Relaxed structures: Pb4MnSe2Te3

Biaxial strain was applied to Pb4MnSe2Te3 in the (001) plane. Positive strain is tensile. Indices refer to the conventional cell of the ordered crystal (I4mm). The atoms and the rest of the lattice relaxed, so that the only stress is the imposed one.

Pb4MnSe2Te3 (I4mm), spin-polarized, not the ground state, unstable to distortion according to a learned potential, relaxed in HSE06:
{"group": "I4mm", "cell": {"a": 4.451, "c": 31.311}, "sites": [["Mn", "2a", 0, 0, 0.6946], ["Pb", "2a", 0, 0, 0.1047], ["Pb", "2a", 0, 0, 0.3009], ["Pb", "2a", 0, 0, 0.4975], ["Pb", "2a", 0, 0, 0.8978], ["Se", "2a", 0, 0, 0.4022], ["Se", "2a", 0, 0, 0.61], ["Te", "2a", 0, 0, 0.2019], ["Te", "2a", 0, 0, 0.791], ["Te", "2a", 0, 0, 0.9995]]}

Pb4MnSe2Te3 (I4mm), -2.4% biaxial strain in the (001) plane, spin-polarized, not the ground state, relaxed in HSE06:
{"group": "I4mm", "cell": {"a": 4.345, "c": 31.434}, "sites": [["Mn", "2a", 0, 0, 0.6941], ["Pb", "2a", 0, 0, 0.1043], ["Pb", "2a", 0, 0, 0.3023], ["Pb", "2a", 0, 0, 0.4987], ["Pb", "2a", 0, 0, 0.8975], ["Se", "2a", 0, 0, 0.4025], ["Se", "2a", 0, 0, 0.6091], ["Te", "2a", 0, 0, 0.2018], ["Te", "2a", 0, 0, 0.7904], ["Te", "2a", 0, 0, 0.9993]]}

Pb4MnSe2Te3 (I4mm), -2.4% biaxial strain in the (001) plane, spin-polarized, not the ground state, relaxed in PBEsol:
{"group": "I4mm", "cell": {"a": 4.279, "c": 30.937}, "sites": [["Mn", "2a", 0, 0, 0.6942], ["Pb", "2a", 0, 0, 0.1032], ["Pb", "2a", 0, 0, 0.3053], ["Pb", "2a", 0, 0, 0.5058], ["Pb", "2a", 0, 0, 0.8954], ["Se", "2a", 0, 0, 0.4034], ["Se", "2a", 0, 0, 0.6096], ["Te", "2a", 0, 0, 0.2009], ["Te", "2a", 0, 0, 0.7857], ["Te", "2a", 0, 0, 0.9964]]}

Pb4MnSe2Te3 (I4mm), -2.4% biaxial strain in the (001) plane, spin-polarized, not the ground state, relaxed in r2SCAN:
{"group": "I4mm", "cell": {"a": 4.349, "c": 31.424}, "sites": [["Mn", "2a", 0, 0, 0.6942], ["Pb", "2a", 0, 0, 0.104], ["Pb", "2a", 0, 0, 0.303], ["Pb", "2a", 0, 0, 0.5007], ["Pb", "2a", 0, 0, 0.8971], ["Se", "2a", 0, 0, 0.4028], ["Se", "2a", 0, 0, 0.6093], ["Te", "2a", 0, 0, 0.2012], ["Te", "2a", 0, 0, 0.7892], ["Te", "2a", 0, 0, 0.9984]]}

Pb4MnSe2Te3 (I4mm), -2.4% biaxial strain in the (001) plane, spin-polarized, not the ground state, relaxed in r2SCAN+rVV10:
{"group": "I4mm", "cell": {"a": 4.319, "c": 31.186}, "sites": [["Mn", "2a", 0, 0, 0.6943], ["Pb", "2a", 0, 0, 0.1034], ["Pb", "2a", 0, 0, 0.3043], ["Pb", "2a", 0, 0, 0.5036], ["Pb", "2a", 0, 0, 0.8965], ["Se", "2a", 0, 0, 0.4029], ["Se", "2a", 0, 0, 0.6082], ["Te", "2a", 0, 0, 0.2008], ["Te", "2a", 0, 0, 0.7884], ["Te", "2a", 0, 0, 0.9974]]}

Pb4MnSe2Te3 (I4mm), -1.2% biaxial strain in the (001) plane, spin-polarized, not the ground state, relaxed in HSE06:
{"group": "I4mm", "cell": {"a": 4.398, "c": 31.38}, "sites": [["Mn", "2a", 0, 0, 0.6944], ["Pb", "2a", 0, 0, 0.1045], ["Pb", "2a", 0, 0, 0.3014], ["Pb", "2a", 0, 0, 0.4978], ["Pb", "2a", 0, 0, 0.8976], ["Se", "2a", 0, 0, 0.4023], ["Se", "2a", 0, 0, 0.6097], ["Te", "2a", 0, 0, 0.2019], ["Te", "2a", 0, 0, 0.791], ["Te", "2a", 0, 0, 0.9995]]}

Pb4MnSe2Te3 (I4mm), -1.2% biaxial strain in the (001) plane, spin-polarized, not the ground state, relaxed in PBEsol:
{"group": "I4mm", "cell": {"a": 4.332, "c": 30.821}, "sites": [["Mn", "2a", 0, 0, 0.6944], ["Pb", "2a", 0, 0, 0.1035], ["Pb", "2a", 0, 0, 0.304], ["Pb", "2a", 0, 0, 0.5033], ["Pb", "2a", 0, 0, 0.8961], ["Se", "2a", 0, 0, 0.4031], ["Se", "2a", 0, 0, 0.6096], ["Te", "2a", 0, 0, 0.2014], ["Te", "2a", 0, 0, 0.7869], ["Te", "2a", 0, 0, 0.9978]]}

Pb4MnSe2Te3 (I4mm), -1.2% biaxial strain in the (001) plane, spin-polarized, not the ground state, relaxed in r2SCAN:
{"group": "I4mm", "cell": {"a": 4.403, "c": 31.37}, "sites": [["Mn", "2a", 0, 0, 0.6945], ["Pb", "2a", 0, 0, 0.1043], ["Pb", "2a", 0, 0, 0.3018], ["Pb", "2a", 0, 0, 0.4989], ["Pb", "2a", 0, 0, 0.8973], ["Se", "2a", 0, 0, 0.4025], ["Se", "2a", 0, 0, 0.61], ["Te", "2a", 0, 0, 0.2015], ["Te", "2a", 0, 0, 0.7901], ["Te", "2a", 0, 0, 0.9991]]}

Pb4MnSe2Te3 (I4mm), -1.2% biaxial strain in the (001) plane, spin-polarized, not the ground state, relaxed in r2SCAN+rVV10:
{"group": "I4mm", "cell": {"a": 4.372, "c": 31.099}, "sites": [["Mn", "2a", 0, 0, 0.6944], ["Pb", "2a", 0, 0, 0.1036], ["Pb", "2a", 0, 0, 0.3029], ["Pb", "2a", 0, 0, 0.5014], ["Pb", "2a", 0, 0, 0.8969], ["Se", "2a", 0, 0, 0.4027], ["Se", "2a", 0, 0, 0.6087], ["Te", "2a", 0, 0, 0.2013], ["Te", "2a", 0, 0, 0.7894], ["Te", "2a", 0, 0, 0.9986]]}

Pb4MnSe2Te3 (I4mm), +1.2% biaxial strain in the (001) plane, spin-polarized, not the ground state, relaxed in HSE06:
{"group": "I4mm", "cell": {"a": 4.505, "c": 31.24}, "sites": [["Mn", "2a", 0, 0, 0.6948], ["Pb", "2a", 0, 0, 0.1049], ["Pb", "2a", 0, 0, 0.3005], ["Pb", "2a", 0, 0, 0.4973], ["Pb", "2a", 0, 0, 0.898], ["Se", "2a", 0, 0, 0.4023], ["Se", "2a", 0, 0, 0.6103], ["Te", "2a", 0, 0, 0.2018], ["Te", "2a", 0, 0, 0.7908], ["Te", "2a", 0, 0, 0.9993]]}

Pb4MnSe2Te3 (I4mm), +1.2% biaxial strain in the (001) plane, spin-polarized, not the ground state, relaxed in PBEsol:
{"group": "I4mm", "cell": {"a": 4.437, "c": 30.692}, "sites": [["Mn", "2a", 0, 0, 0.6946], ["Pb", "2a", 0, 0, 0.1039], ["Pb", "2a", 0, 0, 0.3024], ["Pb", "2a", 0, 0, 0.5011], ["Pb", "2a", 0, 0, 0.8966], ["Se", "2a", 0, 0, 0.4026], ["Se", "2a", 0, 0, 0.6101], ["Te", "2a", 0, 0, 0.2016], ["Te", "2a", 0, 0, 0.788], ["Te", "2a", 0, 0, 0.9989]]}

Pb4MnSe2Te3 (I4mm), +1.2% biaxial strain in the (001) plane, spin-polarized, not the ground state, relaxed in r2SCAN:
{"group": "I4mm", "cell": {"a": 4.51, "c": 31.234}, "sites": [["Mn", "2a", 0, 0, 0.6948], ["Pb", "2a", 0, 0, 0.1047], ["Pb", "2a", 0, 0, 0.3007], ["Pb", "2a", 0, 0, 0.498], ["Pb", "2a", 0, 0, 0.8976], ["Se", "2a", 0, 0, 0.4024], ["Se", "2a", 0, 0, 0.6107], ["Te", "2a", 0, 0, 0.2016], ["Te", "2a", 0, 0, 0.7903], ["Te", "2a", 0, 0, 0.9992]]}

Pb4MnSe2Te3 (I4mm), +1.2% biaxial strain in the (001) plane, spin-polarized, not the ground state, relaxed in r2SCAN+rVV10:
{"group": "I4mm", "cell": {"a": 4.478, "c": 30.98}, "sites": [["Mn", "2a", 0, 0, 0.6947], ["Pb", "2a", 0, 0, 0.1041], ["Pb", "2a", 0, 0, 0.3016], ["Pb", "2a", 0, 0, 0.4998], ["Pb", "2a", 0, 0, 0.8973], ["Se", "2a", 0, 0, 0.4025], ["Se", "2a", 0, 0, 0.6095], ["Te", "2a", 0, 0, 0.2015], ["Te", "2a", 0, 0, 0.7899], ["Te", "2a", 0, 0, 0.9991]]}

Pb4MnSe2Te3 (I4mm), +2.4% biaxial strain in the (001) plane, spin-polarized, not the ground state, relaxed in HSE06:
{"group": "I4mm", "cell": {"a": 4.558, "c": 31.172}, "sites": [["Mn", "2a", 0, 0, 0.6949], ["Pb", "2a", 0, 0, 0.1051], ["Pb", "2a", 0, 0, 0.3002], ["Pb", "2a", 0, 0, 0.4971], ["Pb", "2a", 0, 0, 0.8981], ["Se", "2a", 0, 0, 0.4024], ["Se", "2a", 0, 0, 0.6106], ["Te", "2a", 0, 0, 0.2018], ["Te", "2a", 0, 0, 0.7906], ["Te", "2a", 0, 0, 0.9992]]}

Pb4MnSe2Te3 (I4mm), +2.4% biaxial strain in the (001) plane, spin-polarized, not the ground state, relaxed in PBEsol:
{"group": "I4mm", "cell": {"a": 4.49, "c": 30.635}, "sites": [["Mn", "2a", 0, 0, 0.6947], ["Pb", "2a", 0, 0, 0.1041], ["Pb", "2a", 0, 0, 0.302], ["Pb", "2a", 0, 0, 0.5006], ["Pb", "2a", 0, 0, 0.8968], ["Se", "2a", 0, 0, 0.4026], ["Se", "2a", 0, 0, 0.6103], ["Te", "2a", 0, 0, 0.2017], ["Te", "2a", 0, 0, 0.7882], ["Te", "2a", 0, 0, 0.999]]}

Pb4MnSe2Te3 (I4mm), +2.4% biaxial strain in the (001) plane, spin-polarized, not the ground state, relaxed in r2SCAN:
{"group": "I4mm", "cell": {"a": 4.563, "c": 31.165}, "sites": [["Mn", "2a", 0, 0, 0.6949], ["Pb", "2a", 0, 0, 0.1049], ["Pb", "2a", 0, 0, 0.3004], ["Pb", "2a", 0, 0, 0.4978], ["Pb", "2a", 0, 0, 0.8978], ["Se", "2a", 0, 0, 0.4025], ["Se", "2a", 0, 0, 0.611], ["Te", "2a", 0, 0, 0.2016], ["Te", "2a", 0, 0, 0.7901], ["Te", "2a", 0, 0, 0.9991]]}

Pb4MnSe2Te3 (I4mm), +2.4% biaxial strain in the (001) plane, spin-polarized, not the ground state, relaxed in r2SCAN+rVV10:
{"group": "I4mm", "cell": {"a": 4.531, "c": 30.918}, "sites": [["Mn", "2a", 0, 0, 0.6947], ["Pb", "2a", 0, 0, 0.1043], ["Pb", "2a", 0, 0, 0.3012], ["Pb", "2a", 0, 0, 0.4994], ["Pb", "2a", 0, 0, 0.8974], ["Se", "2a", 0, 0, 0.4026], ["Se", "2a", 0, 0, 0.6098], ["Te", "2a", 0, 0, 0.2015], ["Te", "2a", 0, 0, 0.7899], ["Te", "2a", 0, 0, 0.9991]]}

Pb4MnSe2Te3 (I4mm), +2.4% biaxial strain in the (001) plane, other dimensions held, spin-polarized, not the ground state, relaxed in HSE06:
{"group": "I4mm", "cell": {"a": 4.558, "c": 31.312}, "sites": [["Mn", "2a", 0, 0, 0.6951], ["Pb", "2a", 0, 0, 0.1054], ["Pb", "2a", 0, 0, 0.2999], ["Pb", "2a", 0, 0, 0.4964], ["Pb", "2a", 0, 0, 0.8982], ["Se", "2a", 0, 0, 0.4022], ["Se", "2a", 0, 0, 0.6111], ["Te", "2a", 0, 0, 0.2018], ["Te", "2a", 0, 0, 0.7908], ["Te", "2a", 0, 0, 0.9991]]}

Pb4MnSe2Te3 (I4mm), +2.4% biaxial strain in the (001) plane, other dimensions held, spin-polarized, not the ground state, relaxed in PBEsol:
{"group": "I4mm", "cell": {"a": 4.49, "c": 30.753}, "sites": [["Mn", "2a", 0, 0, 0.6947], ["Pb", "2a", 0, 0, 0.1043], ["Pb", "2a", 0, 0, 0.3018], ["Pb", "2a", 0, 0, 0.5001], ["Pb", "2a", 0, 0, 0.8969], ["Se", "2a", 0, 0, 0.4025], ["Se", "2a", 0, 0, 0.6107], ["Te", "2a", 0, 0, 0.2017], ["Te", "2a", 0, 0, 0.7883], ["Te", "2a", 0, 0, 0.9991]]}

Pb4MnSe2Te3 (I4mm), +2.4% biaxial strain in the (001) plane, other dimensions held, spin-polarized, not the ground state, relaxed in r2SCAN:
{"group": "I4mm", "cell": {"a": 4.563, "c": 31.307}, "sites": [["Mn", "2a", 0, 0, 0.695], ["Pb", "2a", 0, 0, 0.1051], ["Pb", "2a", 0, 0, 0.3001], ["Pb", "2a", 0, 0, 0.497], ["Pb", "2a", 0, 0, 0.8979], ["Se", "2a", 0, 0, 0.4023], ["Se", "2a", 0, 0, 0.6115], ["Te", "2a", 0, 0, 0.2016], ["Te", "2a", 0, 0, 0.7903], ["Te", "2a", 0, 0, 0.9991]]}

Pb4MnSe2Te3 (I4mm), +2.4% biaxial strain in the (001) plane, other dimensions held, spin-polarized, not the ground state, relaxed in r2SCAN+rVV10:
{"group": "I4mm", "cell": {"a": 4.531, "c": 31.04}, "sites": [["Mn", "2a", 0, 0, 0.6948], ["Pb", "2a", 0, 0, 0.1044], ["Pb", "2a", 0, 0, 0.301], ["Pb", "2a", 0, 0, 0.4989], ["Pb", "2a", 0, 0, 0.8975], ["Se", "2a", 0, 0, 0.4025], ["Se", "2a", 0, 0, 0.6101], ["Te", "2a", 0, 0, 0.2015], ["Te", "2a", 0, 0, 0.79], ["Te", "2a", 0, 0, 0.9992]]}
